Relaxed structures: ThCl4

Films of ThCl4 with (110) faces were cut to different thicknesses. Each has the bulk's composition, and bare surfaces. The in-plane lattice was held at the bulk's, and all atoms relaxed.

ThCl4 (I41/amd), relaxed in r2SCAN+D3(BJ)-ATM:
{"group": "I4_1/amd", "origin": 2, "cell": {"a": 8.518, "c": 7.508}, "sites": [["Cl", "16h", 0, 0.063, 0.7008], ["Th", "4b", 0, 0.25, 0.375]]}

The (110) surface of ThCl4 (I41/amd), 9.0 Å film, relaxed in r2SCAN:
15
Lattice="7.1352 0.009 0 -3.0955 6.4287 0 0 0 21.1899" pbc="T T F"
Cl 5.428 0.449 5.992
Cl -1.389 5.988 5.992
Th 3.568 0.004 7.675
Cl 3.794 2.755 8.456
Cl 0.246 3.683 8.456
Cl 1.805 0.526 9.714
Cl 2.234 5.912 9.714
Th 2.02 3.219 10.595
Cl -0.312 1.854 11.476
Cl 4.351 4.583 11.476
Cl 3.209 1.824 12.734
Cl 0.83 4.614 12.734
Th -1.548 3.214 13.515
Cl 5.996 1.354 15.198
Cl -1.957 5.083 15.198

The (110) surface of ThCl4 (I41/amd), 9.0 Å film, relaxed in PBEsol:
15
Lattice="7.0522 0.0002 0 -3.0673 6.3502 0 0 0 21.1899" pbc="T T F"
Cl 5.376 0.441 6.04
Cl -1.391 5.91 6.04
Th 3.526 0 7.712
Cl 3.741 2.716 8.467
Cl 0.244 3.634 8.467
Cl 1.789 0.509 9.745
Cl 2.195 5.841 9.745
Th 1.992 3.175 10.595
Cl -0.32 1.833 11.445
Cl 4.305 4.518 11.445
Cl 3.166 1.801 12.723
Cl 0.818 4.55 12.723
Th -1.534 3.175 13.478
Cl 5.927 1.318 15.15
Cl -1.942 5.033 15.15

The (110) surface of ThCl4 (I41/amd), 11.9 Å film, relaxed in r2SCAN:
20
Lattice="7.1352 0.009 0 -3.0955 6.4287 0 0 0 24.1767" pbc="T T F"
Cl 5.404 0.45 5.959
Cl -1.365 5.988 5.959
Th 3.568 0.004 7.667
Cl 3.85 2.737 8.47
Cl 0.19 3.701 8.47
Cl 1.691 0.561 9.605
Cl 2.349 5.876 9.605
Th 2.02 3.219 10.543
Cl -0.324 1.805 11.652
Cl 4.363 4.632 11.652
Cl 3.244 1.81 12.525
Cl 0.796 4.628 12.525
Th -1.548 3.214 13.634
Cl 5.259 0.566 14.571
Cl -1.219 5.872 14.571
Cl 0.283 2.732 15.707
Cl 3.757 3.705 15.707
Th 0 0 16.51
Cl 1.837 0.445 18.218
Cl 2.203 5.992 18.218

The (110) surface of ThCl4 (I41/amd), 11.9 Å film, relaxed in PBEsol:
20
Lattice="7.0522 0.0002 0 -3.0673 6.3502 0 0 0 24.1767" pbc="T T F"
Cl 5.351 0.439 6.02
Cl -1.366 5.911 6.02
Th 3.526 0 7.72
Cl 3.801 2.698 8.502
Cl 0.184 3.652 8.502
Cl 1.669 0.546 9.646
Cl 2.315 5.804 9.646
Th 1.992 3.175 10.561
Cl -0.322 1.786 11.635
Cl 4.307 4.564 11.635
Cl 3.204 1.786 12.542
Cl 0.781 4.564 12.542
Th -1.534 3.175 13.615
Cl 5.196 0.546 14.531
Cl -1.211 5.804 14.531
Cl 0.275 2.698 15.675
Cl 3.71 3.653 15.675
Th 0 0 16.457
Cl 1.825 0.439 18.156
Cl 2.16 5.911 18.156

The (110) surface of ThCl4 (I41/amd), 14.9 Å film, relaxed in r2SCAN:
25
Lattice="7.1352 0.009 0 -3.0955 6.4287 0 0 0 27.1634" pbc="T T F"
Cl 5.398 0.481 5.936
Cl -1.359 5.956 5.936
Th 3.568 0.004 7.644
Cl 3.85 2.739 8.465
Cl 0.189 3.699 8.465
Cl 1.685 0.564 9.567
Cl 2.355 5.873 9.567
Th 2.02 3.219 10.532
Cl -0.289 1.776 11.645
Cl 4.328 4.662 11.645
Cl 3.297 1.767 12.468
Cl 0.742 4.671 12.468
Th -1.548 3.214 13.582
Cl 5.272 0.528 14.695
Cl -1.233 5.91 14.695
Cl 0.295 2.707 15.518
Cl 3.744 3.731 15.518
Th 0 0 16.631
Cl 2.244 1.456 17.597
Cl 1.795 4.981 17.597
Cl 5.907 1.448 18.699
Cl -1.867 4.989 18.699
Th 3.568 0.004 19.52
Cl 3.201 1.86 21.228
Cl 0.839 4.577 21.228

The (110) surface of ThCl4 (I41/amd), 14.9 Å film, relaxed in PBEsol:
25
Lattice="7.0522 0.0002 0 -3.0673 6.3502 0 0 0 27.1634" pbc="T T F"
Cl 5.342 0.471 6.011
Cl -1.357 5.88 6.011
Th 3.526 0 7.712
Cl 3.804 2.698 8.516
Cl 0.18 3.652 8.516
Cl 1.656 0.552 9.616
Cl 2.328 5.798 9.616
Th 1.992 3.175 10.567
Cl -0.281 1.751 11.655
Cl 4.266 4.599 11.655
Cl 3.263 1.737 12.491
Cl 0.722 4.614 12.491
Th -1.534 3.175 13.582
Cl 5.205 0.518 14.672
Cl -1.22 5.832 14.672
Cl 0.293 2.667 15.508
Cl 3.692 3.684 15.508
Th 0 0 16.596
Cl 2.216 1.443 17.547
Cl 1.769 4.907 17.547
Cl 5.835 1.424 18.647
Cl -1.85 4.926 18.647
Th 3.526 0 19.451
Cl 3.16 1.84 21.153
Cl 0.825 4.51 21.153

The (110) surface of ThCl4 (I41/amd), 17.9 Å film, relaxed in r2SCAN:
30
Lattice="7.1352 0.009 0 -3.0955 6.4287 0 0 0 30.1502" pbc="T T F"
Cl 5.397 0.477 5.919
Cl -1.358 5.961 5.919
Th 3.568 0.004 7.629
Cl 3.853 2.737 8.449
Cl 0.186 3.701 8.449
Cl 1.678 0.568 9.547
Cl 2.361 5.87 9.547
Th 2.02 3.219 10.514
Cl -0.297 1.777 11.635
Cl 4.337 4.66 11.635
Cl 3.294 1.767 12.444
Cl 0.746 4.671 12.444
Th -1.548 3.214 13.575
Cl 5.229 0.552 14.687
Cl -1.19 5.886 14.687
Cl 0.358 2.671 15.463
Cl 3.682 3.766 15.463
Th 0 0 16.575
Cl 2.293 1.456 17.706
Cl 1.746 4.981 17.706
Cl 5.885 1.446 18.515
Cl -1.845 4.992 18.515
Th 3.568 0.004 19.636
Cl 3.909 2.656 20.603
Cl 0.131 3.782 20.603
Cl 1.734 0.486 21.701
Cl 2.306 5.951 21.701
Th 2.02 3.219 22.521
Cl 0.19 2.746 24.231
Cl 3.85 3.691 24.231

The (110) surface of ThCl4 (I41/amd), 17.9 Å film, relaxed in PBEsol:
30
Lattice="7.0522 0.0002 0 -3.0673 6.3502 0 0 0 30.1502" pbc="T T F"
Cl 5.343 0.463 6.012
Cl -1.358 5.887 6.012
Th 3.526 0 7.715
Cl 3.807 2.697 8.516
Cl 0.178 3.653 8.516
Cl 1.652 0.555 9.616
Cl 2.333 5.796 9.616
Th 1.992 3.175 10.565
Cl -0.291 1.755 11.659
Cl 4.275 4.596 11.659
Cl 3.259 1.738 12.486
Cl 0.726 4.613 12.486
Th -1.534 3.175 13.591
Cl 5.162 0.542 14.682
Cl -1.177 5.808 14.682
Cl 0.356 2.633 15.469
Cl 3.629 3.717 15.469
Th 0 0 16.559
Cl 2.26 1.437 17.664
Cl 1.725 4.913 17.664
Cl 5.809 1.42 18.491
Cl -1.824 4.93 18.491
Th 3.526 0 19.585
Cl 3.867 2.621 20.534
Cl 0.118 3.73 20.534
Cl 1.712 0.478 21.635
Cl 2.273 5.872 21.635
Th 1.992 3.175 22.435
Cl 0.176 2.712 24.138
Cl 3.809 3.638 24.138

The (110) surface of ThCl4 (I41/amd), 17.9 Å film, relaxed in r2SCAN+D3(BJ)-ATM:
30
Lattice="7.0968 -0.0193 0 -3.1043 6.3819 0 0 0 30.1502" pbc="T T F"
Cl 5.385 0.481 5.94
Cl -1.392 5.881 5.94
Th 3.548 -0.01 7.637
Cl 3.827 2.72 8.458
Cl 0.165 3.642 8.458
Cl 1.667 0.532 9.561
Cl 2.326 5.831 9.561
Th 1.996 3.181 10.524
Cl -0.306 1.745 11.646
Cl 4.298 4.617 11.646
Cl 3.262 1.722 12.45
Cl 0.731 4.641 12.45
Th -1.552 3.191 13.578
Cl 5.193 0.508 14.685
Cl -1.2 5.855 14.685
Cl 0.352 2.664 15.465
Cl 3.641 3.698 15.465
Th 0 0 16.572
Cl 2.283 1.45 17.7
Cl 1.71 4.913 17.7
Cl 5.851 1.426 18.505
Cl -1.858 4.936 18.505
Th 3.548 -0.01 19.626
Cl 3.878 2.64 20.589
Cl 0.115 3.723 20.589
Cl 1.718 0.452 21.692
Cl 2.275 5.911 21.692
Th 1.996 3.181 22.513
Cl 0.16 2.69 24.21
Cl 3.833 3.672 24.21
